Relaxed structures: CuCNS

The amount of V in CuCNS was varied, by putting it in place of one Cu atom in cells of 64, 32 and 16 atoms. In each cell the atoms and the lattice relaxed.

V substituting for Cu in CuCNS (R3m), 6.25% V, spin-polarized, relaxed in r2SCAN:
{"group": "R3m", "cell": {"a": 15.159, "c": 16.461}, "sites": [["C", "3a", 0, 0, 0.05], ["C", "9b", 0.0855, 0.1711, 0.7286], ["C", "9b", 0.1667, 0.3334, 0.3973], ["C", "9b", 0.1713, 0.0856, 0.3992], ["C", "18c", 0.0835, 0.4168, 0.7306], ["Cu", "9b", 0.0854, 0.1708, 0.9137], ["Cu", "9b", 0.167, 0.334, 0.5825], ["Cu", "9b", 0.1673, 0.0837, 0.5842], ["Cu", "18c", 0.0001, 0.2505, 0.2494], ["N", "3a", 0, 0, 0.1215], ["N", "9b", 0.0872, 0.1744, 0.7993], ["N", "9b", 0.1671, 0.3341, 0.468], ["N", "9b", 0.1687, 0.0844, 0.4699], ["N", "18c", 0.0003, 0.2505, 0.1348], ["S", "3a", 0, 0, 0.95], ["S", "9b", 0.0004, 0.5002, 0.963], ["S", "9b", 0.0835, 0.1671, 0.6278], ["S", "9b", 0.1713, 0.0856, 0.2978], ["S", "18c", 0.0839, 0.4168, 0.6296], ["V", "3a", 0, 0, 0.2414]]}

V substituting for Cu in CuCNS (R3m), 6.25% V, spin-polarized, relaxed in PBEsol:
{"group": "R3m", "cell": {"a": 15.03, "c": 16.368}, "sites": [["C", "3a", 0, 0, 0.0536], ["C", "9b", 0.0002, 0.5001, 0.0636], ["C", "9b", 0.085, 0.17, 0.7289], ["C", "9b", 0.1716, 0.0858, 0.3987], ["C", "18c", 0, 0.25, 0.0635], ["Cu", "9b", 0.0847, 0.1694, 0.9143], ["Cu", "9b", 0.1669, 0.3338, 0.5825], ["Cu", "9b", 0.1671, 0.0835, 0.5841], ["Cu", "18c", 0.0002, 0.2503, 0.2491], ["N", "3a", 0, 0, 0.126], ["N", "9b", 0.0861, 0.1723, 0.8005], ["N", "9b", 0.1668, 0.3336, 0.4685], ["N", "9b", 0.1683, 0.0842, 0.4703], ["N", "18c", 0.0003, 0.2505, 0.1351], ["S", "3a", 0, 0, 0.9528], ["S", "9b", 0.0003, 0.5002, 0.9618], ["S", "9b", 0.0835, 0.167, 0.6273], ["S", "9b", 0.1711, 0.0856, 0.2964], ["S", "18c", 0.0837, 0.4167, 0.6283], ["V", "3a", 0, 0, 0.2444]]}

V substituting for Cu in CuCNS (R3m), 12.5% V, spin-polarized, relaxed in r2SCAN:
{"group": "R3m", "cell": {"a": 7.585, "c": 33.063}, "sites": [["C", "3a", 0, 0, 0.4005], ["C", "3a", 0, 0, 0.9079], ["C", "9b", 0.001, 0.5005, 0.9072], ["C", "9b", 0.0012, 0.5006, 0.4075], ["Cu", "3a", 0, 0, 0.0003], ["Cu", "9b", 0.0025, 0.5013, 0.4999], ["Cu", "9b", 0.1709, 0.3418, 0.3327], ["N", "3a", 0, 0, 0.4361], ["N", "3a", 0, 0, 0.9431], ["N", "9b", 0.0025, 0.5012, 0.4427], ["N", "9b", 0.1722, 0.3444, 0.2757], ["S", "3a", 0, 0, 0.3508], ["S", "3a", 0, 0, 0.8575], ["S", "9b", 0.0072, 0.5036, 0.8568], ["S", "9b", 0.1668, 0.3337, 0.6905], ["V", "3a", 0, 0, 0.4956]]}

V substituting for Cu in CuCNS (R3m), 12.5% V, spin-polarized, relaxed in PBEsol:
{"group": "R3m", "cell": {"a": 7.519, "c": 32.846}, "sites": [["C", "3a", 0, 0, 0.0975], ["C", "3a", 0, 0, 0.5927], ["C", "9b", 0.167, 0.334, 0.4263], ["C", "9b", 0.1694, 0.3387, 0.9262], ["Cu", "3a", 0, 0, 0.5001], ["Cu", "9b", 0.0052, 0.5026, 0.5005], ["Cu", "9b", 0.1676, 0.3351, 0.3337], ["N", "3a", 0, 0, 0.0614], ["N", "3a", 0, 0, 0.557], ["N", "9b", 0.006, 0.503, 0.5572], ["N", "9b", 0.1676, 0.3352, 0.3906], ["S", "3a", 0, 0, 0.1477], ["S", "3a", 0, 0, 0.6435], ["S", "9b", 0.0003, 0.5001, 0.1437], ["S", "9b", 0.1706, 0.3412, 0.9773], ["V", "3a", 0, 0, 0.0025]]}

V substituting for Cu in CuCNS (R3m), 25% V, spin-polarized, relaxed in r2SCAN:
{"group": "R3m", "cell": {"a": 7.567, "c": 16.745}, "sites": [["C", "3a", 0, 0, 0.6969], ["C", "9b", 0.1669, 0.3338, 0.0165], ["Cu", "9b", 0.1696, 0.3393, 0.8344], ["N", "3a", 0, 0, 0.6265], ["N", "9b", 0.1721, 0.3441, 0.9469], ["S", "3a", 0, 0, 0.7952], ["S", "9b", 0.0058, 0.5029, 0.7829], ["V", "3a", 0, 0, 0.5085]]}

V substituting for Cu in CuCNS (R3m), 25% V, spin-polarized, relaxed in PBEsol:
{"group": "R3m", "cell": {"a": 7.497, "c": 16.611}, "sites": [["C", "3a", 0, 0, 0.6945], ["C", "9b", 0.0026, 0.5013, 0.684], ["Cu", "9b", 0.1688, 0.3377, 0.8346], ["N", "3a", 0, 0, 0.6231], ["N", "9b", 0.1706, 0.3412, 0.9469], ["S", "3a", 0, 0, 0.7939], ["S", "9b", 0.006, 0.503, 0.785], ["V", "3a", 0, 0, 0.5062]]}
